Relaxed structures: MgHfNi2Bi2

One point defect at a time was put into MgHfNi2Bi2: Hf vacancy; Hf-on-Bi antisite; Hf interstitial. The perfect cell has 24 atoms. Its lattice was held, and the atoms relaxed.

MgHfNi2Bi2 (Fdd2), relaxed in r2SCAN:
{"group": "Fdd2", "cell": {"a": 8.766, "b": 8.766, "c": 12.408}, "sites": [["Bi", "8a", 0, 0, 0.0051], ["Bi", "8a", 0, 0, 0.4948], ["Hf", "8a", 0, 0, 0.7502], ["Mg", "8a", 0, 0, 0.25], ["Ni", "16b", 0.0085, 0.2585, 0.125]]}

MgHfNi2Bi2 (Fdd2), relaxed in PBEsol:
{"group": "Fdd2", "cell": {"a": 8.724, "b": 8.724, "c": 12.357}, "sites": [["Bi", "8a", 0, 0, 0.2451], ["Bi", "8a", 0, 0, 0.755], ["Hf", "8a", 0, 0, 0.4998], ["Mg", "8a", 0, 0, 0], ["Ni", "16b", 0.0082, 0.2582, 0.875]]}

MgHfNi2Bi2 (Fdd2), relaxed in r2SCAN+rVV10:
{"group": "Fdd2", "cell": {"a": 8.731, "b": 8.731, "c": 12.357}, "sites": [["Bi", "8a", 0, 0, 0.0051], ["Bi", "8a", 0, 0, 0.4948], ["Hf", "8a", 0, 0, 0.7502], ["Mg", "8a", 0, 0, 0.25], ["Ni", "16b", 0.0082, 0.2582, 0.125]]}

A neutral Hf vacancy in MgHfNi2Bi2 (Fdd2), 24-atom cell, relaxed in r2SCAN:
23
Lattice="-3.0992 3.0992 6.2041 3.0992 -3.0992 6.2041 6.1984 6.1984 0" pbc="T T T"
Bi 0.083 0 3.047
Mg 0 3.099 3.102
Bi 3.091 3.02 3.152
Ni 4.651 4.739 4.623
Ni 1.475 1.527 4.756
Bi 3.099 0 6.169
Hf 6.191 0.015 6.205
Mg 3.117 3.093 6.213
Bi 6.198 3.099 6.152
Mg 9.28 3.105 6.213
Bi 3.099 6.198 6.208
Hf 6.206 6.184 6.205
Bi 0 3.099 6.274
Ni 1.509 4.725 7.68
Ni 4.69 7.672 7.68
Ni 4.734 1.54 7.77
Ni 7.662 4.659 7.77
Bi 3.016 3.099 9.251
Hf 6.198 3.099 9.289
Mg 3.099 6.198 9.302
Bi 0.009 0.079 9.356
Ni 4.647 4.559 10.827
Ni 1.624 1.572 10.96

A neutral Hf vacancy in MgHfNi2Bi2 (Fdd2), 24-atom cell, relaxed in PBEsol:
23
Lattice="-3.0842 3.0842 6.1785 3.0842 -3.0842 6.1785 6.1685 6.1685 0" pbc="T T T"
Bi 0.095 -0.001 3.037
Bi 3.072 2.99 3.137
Mg 0 3.084 3.098
Ni 4.629 4.713 4.595
Ni 1.47 1.524 4.738
Bi 3.084 0 6.141
Bi 6.168 3.084 6.127
Hf 6.166 0.018 6.18
Mg 3.104 3.085 6.187
Mg 9.233 3.083 6.187
Bi 3.084 6.168 6.175
Hf 6.171 6.151 6.18
Bi 0 3.084 6.263
Ni 4.708 1.533 7.74
Ni 7.629 4.636 7.74
Ni 1.504 4.702 7.65
Ni 4.664 7.635 7.65
Bi 2.989 3.085 9.216
Hf 6.168 3.084 9.249
Bi 0.012 0.094 9.316
Mg 3.084 6.168 9.255
Ni 4.624 4.54 10.774
Ni 1.615 1.56 10.917

A neutral Hf vacancy in MgHfNi2Bi2 (Fdd2), 24-atom cell, relaxed in r2SCAN+rVV10:
23
Lattice="-3.0867 3.0867 6.1786 3.0867 -3.0867 6.1786 6.1734 6.1734 0" pbc="T T T"
Bi 0.09 0.001 3.035
Bi 3.077 3.002 3.141
Mg 0 3.087 3.089
Ni 4.632 4.717 4.603
Ni 1.472 1.523 4.732
Bi 3.087 0 6.141
Bi 6.173 3.087 6.125
Hf 6.167 0.015 6.181
Mg 3.105 3.082 6.187
Mg 9.242 3.091 6.187
Bi 3.087 6.173 6.183
Hf 6.18 6.158 6.181
Bi 0 3.087 6.251
Ni 4.712 1.536 7.737
Ni 7.635 4.638 7.737
Ni 1.503 4.702 7.654
Ni 4.67 7.645 7.654
Bi 2.997 3.086 9.214
Hf 6.173 3.087 9.25
Bi 0.01 0.084 9.319
Mg 3.087 6.173 9.262
Ni 4.629 4.543 10.781
Ni 1.614 1.564 10.91

A neutral Hf-on-Bi antisite in MgHfNi2Bi2 (Fdd2), 24-atom cell, relaxed in r2SCAN:
24
Lattice="-3.0992 3.0992 6.2041 3.0992 -3.0992 6.2041 6.1984 6.1984 0" pbc="T T T"
Mg 0.013 0.002 0.032
Hf 3.094 3.1 0.031
Bi 0.004 0.004 3.072
Hf 3.099 6.198 3.106
Bi 3.088 3.098 3.205
Ni 1.467 1.523 4.714
Ni 4.643 4.746 4.653
Hf 0 3.099 6.106
Bi 6.198 3.099 6.141
Hf 0.006 -0.001 6.235
Bi 3.099 0 6.215
Mg 3.086 3.097 6.236
Bi 3.099 6.198 6.264
Ni -1.377 1.629 7.664
Ni 1.377 4.569 7.664
Ni 4.746 1.559 7.767
Ni 7.65 4.64 7.767
Hf 0 3.099 9.218
Mg 3.099 0 9.254
Bi 3.095 3.095 9.276
Mg 3.099 6.198 9.301
Bi 0.011 0.002 9.409
Ni 1.632 1.576 10.918
Ni 4.655 4.552 10.857

A neutral Hf-on-Bi antisite in MgHfNi2Bi2 (Fdd2), 24-atom cell, relaxed in PBEsol:
24
Lattice="-3.0842 3.0842 6.1785 3.0842 -3.0842 6.1785 6.1685 6.1685 0" pbc="T T T"
Mg 0.016 0.002 0.029
Hf 3.078 3.087 0.028
Bi 0.003 0.006 3.06
Hf 3.084 6.168 3.091
Bi 3.074 3.084 3.188
Ni 4.622 4.72 4.632
Ni 1.463 1.515 4.693
Hf 0 3.084 6.089
Bi 6.168 3.084 6.116
Hf 0.007 -0.002 6.206
Bi 3.084 0 6.193
Mg 3.068 3.083 6.208
Bi 3.084 6.168 6.233
Ni -1.372 1.619 7.636
Ni 1.372 4.55 7.636
Ni 4.719 1.551 7.734
Ni 7.618 4.618 7.734
Mg 3.084 0 9.225
Hf 0 3.084 9.189
Bi 3.082 3.078 9.239
Mg 3.084 6.168 9.258
Bi 0.01 0 9.366
Ni 4.631 4.532 10.811
Ni 1.621 1.569 10.871

A neutral Hf-on-Bi antisite in MgHfNi2Bi2 (Fdd2), 24-atom cell, relaxed in r2SCAN+rVV10:
24
Lattice="-3.0867 3.0867 6.1786 3.0867 -3.0867 6.1786 6.1734 6.1734 0" pbc="T T T"
Mg 0.011 0.001 0.03
Hf 3.081 3.09 0.029
Bi 0.004 0.003 3.057
Hf 3.087 6.173 3.092
Bi 3.075 3.086 3.191
Ni 4.624 4.723 4.633
Ni 1.463 1.517 4.692
Hf 0 3.087 6.084
Bi 6.173 3.087 6.115
Hf 0.005 -0.003 6.208
Bi 3.087 0 6.192
Mg 3.076 3.085 6.209
Bi 3.087 6.173 6.239
Ni -1.376 1.619 7.636
Ni 1.376 4.554 7.636
Ni 4.723 1.553 7.735
Ni 7.624 4.621 7.735
Mg 3.087 0 9.217
Hf 0 3.087 9.186
Bi 3.083 3.084 9.236
Mg 3.087 6.173 9.262
Bi 0.012 0.001 9.369
Ni 4.636 4.537 10.812
Ni 1.623 1.569 10.87

A neutral Hf interstitial in MgHfNi2Bi2 (Fdd2), 24-atom cell, spin-polarized, relaxed in r2SCAN:
25
Lattice="-3.0992 3.0992 6.2041 3.0992 -3.0992 6.2041 6.1984 6.1984 0" pbc="T T T"
Hf 3.104 3.138 0.035
Mg 6.151 6.126 0.052
Bi 6.188 6.198 3.021
Hf 3.02 0.103 3.149
Bi 3.1 3.114 3.125
Mg 6.159 3.176 3.092
Hf 3.108 6.163 3.094
Mg 0.152 2.94 3.187
Ni 4.631 4.746 4.583
Ni 1.525 1.451 4.785
Bi -0.11 3.167 6.106
Mg 3.224 3.218 6.06
Hf 6.131 6.113 6.139
Bi 3.168 -0.193 6.191
Bi 6.199 3.091 6.153
Bi 3.094 6.196 6.278
Ni 4.649 1.562 7.75
Ni 1.45 4.635 7.733
Ni -1.433 1.548 7.757
Hf 1.628 1.551 7.764
Ni 7.629 4.657 7.774
Bi 3.163 3.273 9.332
Bi 6.112 6.143 9.426
Ni 1.584 1.64 10.738
Ni 4.669 4.571 10.92

A neutral Hf interstitial in MgHfNi2Bi2 (Fdd2), 24-atom cell, spin-polarized, relaxed in PBEsol (doubtful):
25
Lattice="-3.0842 3.0842 6.1785 3.0842 -3.0842 6.1785 6.1685 6.1685 0" pbc="T T T"
Mg 6.114 6.098 0.053
Bi 6.159 6.165 3.009
Hf 3.007 0.105 3.144
Bi 3.089 3.102 3.111
Mg 6.129 3.156 3.082
Hf 3.098 6.137 3.086
Mg 0.154 2.932 3.177
Ni 4.613 4.721 4.566
Ni 1.513 1.448 4.757
Mg 3.21 3.194 6.034
Bi 6.171 3.077 6.126
Bi -0.115 3.151 6.093
Hf 6.101 6.083 6.109
Bi 3.151 -0.18 6.171
Hf 6.172 0.042 6.205
Bi 3.08 6.162 6.257
Ni -1.427 1.536 7.727
Hf 1.625 1.545 7.733
Ni 4.639 1.552 7.715
Ni 1.435 4.606 7.698
Ni 7.592 4.648 7.746
Bi 3.155 3.25 9.279
Bi 6.082 6.114 9.384
Ni 1.564 1.632 10.694
Ni 4.646 4.541 10.871

A neutral Hf interstitial in MgHfNi2Bi2 (Fdd2), 24-atom cell, spin-polarized, relaxed in r2SCAN+rVV10:
25
Lattice="-3.0867 3.0867 6.1786 3.0867 -3.0867 6.1786 6.1734 6.1734 0" pbc="T T T"
Hf 3.091 3.126 0.034
Mg 6.128 6.102 0.052
Bi 6.163 6.173 3.007
Hf 3.008 0.104 3.138
Bi 3.088 3.102 3.113
Mg 6.135 3.162 3.08
Hf 3.095 6.139 3.081
Mg 0.152 2.929 3.174
Ni 4.613 4.723 4.564
Ni 1.522 1.45 4.765
Mg 3.21 3.205 6.036
Bi 6.173 3.079 6.128
Bi -0.11 3.154 6.08
Hf 6.106 6.089 6.112
Bi 3.157 -0.194 6.165
Bi 3.082 6.171 6.253
Ni -1.43 1.541 7.726
Hf 1.621 1.543 7.733
Ni 4.625 1.555 7.718
Ni 1.448 4.616 7.701
Ni 7.601 4.641 7.742
Bi 3.15 3.261 9.294
Bi 6.087 6.119 9.388
Ni 1.578 1.627 10.693
Ni 4.65 4.556 10.876
